Relaxed structures: BaMoO3

In BaMoO3, one Ba atom in 8 was replaced by K, Cs or La. All runs used one cell of 40 atoms, in which the atoms and the lattice relaxed.

BaMoO3 (Pm-3m), relaxed in r2SCAN+SOC:
{"group": "Pm-3m", "cell": {"a": 4.037}, "sites": [["Ba", "1a", 0, 0, 0], ["Mo", "1b", 0.5, 0.5, 0.5], ["O", "3c", 0, 0.5, 0.5]]}

K substituting for Ba in BaMoO3 (Pm-3m), 1 in 8, relaxed in r2SCAN:
{"group": "Pm-3m", "cell": {"a": 8.048}, "sites": [["Ba", "1b", 0.5, 0.5, 0.5], ["Ba", "3c", 0, 0.5, 0.5], ["Ba", "3d", 0, 0, 0.5], ["K", "1a", 0, 0, 0], ["Mo", "8g", 0.248, 0.248, 0.248], ["O", "12i", 0, 0.2503, 0.2503], ["O", "12j", 0.2494, 0.2494, 0.5]]}

K substituting for Ba in BaMoO3 (Pm-3m), 1 in 8, relaxed in PBEsol:
{"group": "Pm-3m", "cell": {"a": 7.995}, "sites": [["Ba", "1b", 0.5, 0.5, 0.5], ["Ba", "3c", 0, 0.5, 0.5], ["Ba", "3d", 0, 0, 0.5], ["K", "1a", 0, 0, 0], ["Mo", "8g", 0.2484, 0.2484, 0.2484], ["O", "12i", 0, 0.2505, 0.2505], ["O", "12j", 0.2496, 0.2496, 0.5]]}

K substituting for Ba in BaMoO3 (Pm-3m), 1 in 8, relaxed in r2SCAN+SOC:
{"group": "Pm-3m", "cell": {"a": 8.049}, "sites": [["Ba", "1b", 0.5, 0.5, 0.5], ["Ba", "3c", 0, 0.5, 0.5], ["Ba", "3d", 0, 0, 0.5], ["K", "1a", 0, 0, 0], ["Mo", "8g", 0.2479, 0.2479, 0.2479], ["O", "12i", 0, 0.2502, 0.2502], ["O", "12j", 0.2494, 0.2494, 0.5]]}

Cs substituting for Ba in BaMoO3 (Pm-3m), 1 in 8, relaxed in r2SCAN:
{"group": "Pm-3m", "cell": {"a": 8.078}, "sites": [["Ba", "1b", 0.5, 0.5, 0.5], ["Ba", "3c", 0, 0.5, 0.5], ["Ba", "3d", 0, 0, 0.5], ["Cs", "1a", 0, 0, 0], ["Mo", "8g", 0.2498, 0.2498, 0.2498], ["O", "12i", 0, 0.255, 0.255], ["O", "12j", 0.2507, 0.2507, 0.5]]}

Cs substituting for Ba in BaMoO3 (Pm-3m), 1 in 8, relaxed in PBEsol:
{"group": "Pm-3m", "cell": {"a": 8.02}, "sites": [["Ba", "1b", 0.5, 0.5, 0.5], ["Ba", "3c", 0, 0.5, 0.5], ["Ba", "3d", 0, 0, 0.5], ["Cs", "1a", 0, 0, 0], ["Mo", "8g", 0.2499, 0.2499, 0.2499], ["O", "12i", 0, 0.2548, 0.2548], ["O", "12j", 0.2507, 0.2507, 0.5]]}

Cs substituting for Ba in BaMoO3 (Pm-3m), 1 in 8, relaxed in r2SCAN+SOC:
{"group": "Pm-3m", "cell": {"a": 8.078}, "sites": [["Ba", "1b", 0.5, 0.5, 0.5], ["Ba", "3c", 0, 0.5, 0.5], ["Ba", "3d", 0, 0, 0.5], ["Cs", "1a", 0, 0, 0], ["Mo", "8g", 0.2498, 0.2498, 0.2498], ["O", "12i", 0, 0.2548, 0.2548], ["O", "12j", 0.2507, 0.2507, 0.5]]}

La substituting for Ba in BaMoO3 (Pm-3m), 1 in 8, relaxed in r2SCAN:
{"group": "Pm-3m", "cell": {"a": 8.065}, "sites": [["Ba", "1b", 0.5, 0.5, 0.5], ["Ba", "3c", 0, 0.5, 0.5], ["Ba", "3d", 0, 0, 0.5], ["La", "1a", 0, 0, 0], ["Mo", "8g", 0.2497, 0.2497, 0.2497], ["O", "12i", 0, 0.2441, 0.2441], ["O", "12j", 0.249, 0.249, 0.5]]}

La substituting for Ba in BaMoO3 (Pm-3m), 1 in 8, relaxed in PBEsol:
{"group": "Pm-3m", "cell": {"a": 8.006}, "sites": [["Ba", "1b", 0.5, 0.5, 0.5], ["Ba", "3c", 0, 0.5, 0.5], ["Ba", "3d", 0, 0, 0.5], ["La", "1a", 0, 0, 0], ["Mo", "8g", 0.2497, 0.2497, 0.2497], ["O", "12i", 0, 0.2444, 0.2444], ["O", "12j", 0.2491, 0.2491, 0.5]]}

La substituting for Ba in BaMoO3 (Pm-3m), 1 in 8, relaxed in r2SCAN+SOC:
{"group": "Pm-3m", "cell": {"a": 8.066}, "sites": [["Ba", "1b", 0.5, 0.5, 0.5], ["Ba", "3c", 0, 0.5, 0.5], ["Ba", "3d", 0, 0, 0.5], ["La", "1a", 0, 0, 0], ["Mo", "8g", 0.2498, 0.2498, 0.2498], ["O", "12i", 0, 0.2442, 0.2442], ["O", "12j", 0.2491, 0.2491, 0.5]]}
